Computed properties of YAuSnS3 (Cmcm)

The starting structure is a calculated one from the Open Quantum Materials Database.

Method
r2SCAN: meta-GGA DFT (VASP), gave the structure
HSE06: hybrid DFT (VASP), at the r2SCAN geometry
PBEsol: plane-wave DFT (VASP), relaxed for itself
PET-MAD-S 1.6+D3(BJ): machine-learned potential, relaxed for itself

Computing times, on virtual CPUs of a shared Intel Xeon server
Method | k-points | One run
r2SCAN (VASP) | 7×7×3 | not given
r2SCAN (GPAW) | 7×7×3 | 16 min on 8 CPUs
PBEsol (VASP) | 7×7×3 | not given
SCAN (VASP) | 7×7×3 | not given
LMBJ (VASP) | 7×7×3 | not given
HSE06 (VASP) | 4×4×2 | not given
PET-MAD-S 1.6+D3(BJ) | n/a | under 1 s on 1 CPU
One run is the wall time to compute the 12-atom cell from scratch, at fixed geometry with those k-points, plus any analysis of its bands, orbitals and charges, which differs between methods. Semilocal runs correct the energies, forces and stresses of HSE06 (VASP) for a coarse k-mesh, and a single run's time leaves them out.

A machine-learned potential finds that this structure, once disturbed, distorts and gains at least 8 meV per atom. The formation energy's elemental references include the S8 molecule. The HSE06 k-mesh is coarse, which can put its gap about 0.05 eV off.

Structure
The crystal is orthorhombic, Cmcm (No. 63), with a = 4.048 Å, b = 14.150 Å, c = 10.204 Å. Its sites are S 4c (0, 0.0660, 3/4), 8f (0, 0.6310, 0.0236); Y 4a (0, 0, 0); Sn 4c (0, 0.3075, 1/4); Au 4c (0, 0.6525, 1/4). Y has 6 S at 2.72 to 2.76 Å.

Properties
Property | r2SCAN | HSE06 | PBEsol | PET-MAD-S 1.6+D3(BJ)
Band gap (eV) | 1.06 | 1.40 | 0.62 | n/a
Formation energy (eV/atom) | −1.178 | n/a | −1.042 | −1.229
Volume per atom (Å³) | 24.35 | n/a | 23.40 | 23.79
Bulk modulus (GPa) | n/a | n/a | n/a | 52
Harmonic-mean electron mass (m_e) | n/a | n/a | 0.343 | n/a
Harmonic-mean hole mass (m_e) | 0.35 | 0.35 | 0.33 | n/a

In r2SCAN the gap is indirect; the valence edge is mainly S p, Sn s and Au d.

Stability
At 0 K, PET-MAD-S 1.6+D3(BJ) finds it unstable, with imaginary vibration at the zone centre (down to 39i cm⁻¹).